Trigonal W2Hf2S5Se3 from first principles

This crystal was derived from W2Mo2S5Se3 (P3m1; itself made from MoS2 by substitution) by replacing Mo by Hf.

We optimised the atoms and lattice with plane-wave PBE+D3(BJ) in VASP, keeping the symmetry.

Computing times, on virtual CPUs of a shared server
Method | k-points | One run
PBE+D3(BJ) (VASP) | 11×11×1 | 8.2 min on 1 CPU
One run is the wall time to compute the 12-atom cell from scratch, at fixed geometry with those k-points, plus any analysis of its bands, orbitals and charges, which differs between methods.

The density of states is a broadened average over interpolated bands, and can be 20% or more from the value at the Fermi level itself. The formation energy's elemental references include the S8 molecule.

Method | Formation energy (eV/atom) | Volume per atom (Å³) | Density of states within 0.4 eV of E_F (states/eV per atom)
PBE+D3(BJ) | −0.970 | 20.16 | 0.22

It has no band gap in PBE+D3(BJ), and the states at the Fermi level are mainly Hf d and Se p.

The crystal is trigonal (P3m1). Its primitive cell in fractional coordinates:
a, b, c = 3.358, 3.358, 24.773 Å; α, β, γ = 90°, 90°, 120°
S 0.6667 0.3333 0.8127
S 0 0 0.5564
S 0.6667 0.3333 0.9344
S 0.6667 0.3333 0.3172
S 0.6667 0.3333 0.4388
Se 0 0 0.692
Se 0 0 0.1969
Se 0 0 0.0546
Hf 0.6667 0.3333 0.6197
Hf 0.6667 0.3333 0.1258
W 0 0 0.8736
W 0 0 0.378